Crystal record: Hf3Ti4C2N5 (R3m)

The starting structure is that of TiN (Fm-3m), with 3/7 of the Ti replaced by Hf and 2/7 of the N replaced by C in one ordered arrangement.

Method
Our DFT code relaxed the cell in r2SCAN, with our DFT code's soft PAW datasets, plane waves to 500 eV, Gaussian smearing of 0.1 eV. A copy was also relaxed with the machine-learned potential PET-OMat-S.

Computing times, on virtual CPUs of a shared AMD EPYC server
Method | k-points | One run
r2SCAN (our DFT code) | 11×11×11 | 2.3 min on 6 CPUs
MS1 (VASP) | 11×11×11 | not given
r2SCAN+SOC (our DFT code) | 11×11×11 | 10 min on 12 CPUs
PET-OMat-S | n/a | under 1 s on 1 CPU
One run is the wall time to compute the 14-atom cell from scratch, at fixed geometry with those k-points, plus any analysis of its bands, orbitals and charges, which differs between methods.

The formation energy's elemental references include diamond-cubic C. The density of states is a broadened average over interpolated bands, and can be 20% or more from the value at the Fermi level itself. The k-mesh alone can make changes of about 3% in the density of states, so its trend here is hardly resolved.

Structure
The crystal is trigonal (R3m). Its primitive cell in POSCAR format:
Hf3Ti4C2N5
1.0
3.1198 0 0
-1.5599 -2.7018 0
0 1.8012 -17.7085
C N Ti Hf
2 5 4 3
Direct
0.7841 0.5682 0.3523
0.9309 0.8619 0.7928
0.3596 0.7191 0.0787
0.0713 0.1426 0.2139
0.4975 0.995 0.4926
0.2126 0.4252 0.6379
0.6444 0.2888 0.9332
0.7161 0.4323 0.1484
0.4283 0.8566 0.2849
0.1397 0.2794 0.419
0.2863 0.5726 0.8589
0.0017 0.0035 0.0052
0.8546 0.7091 0.5637
0.5729 0.1458 0.7186

Stability
At 0 K, PET-OMat-S finds no imaginary vibration in a supercell of 56 atoms.

Properties
Method | Formation energy (eV/atom) | Bulk modulus (GPa) | Density of states within 0.4 eV of E_F (states/eV per atom)
r2SCAN | −1.678 | n/a | 0.33
PET-OMat-S | −1.552 | 248 | n/a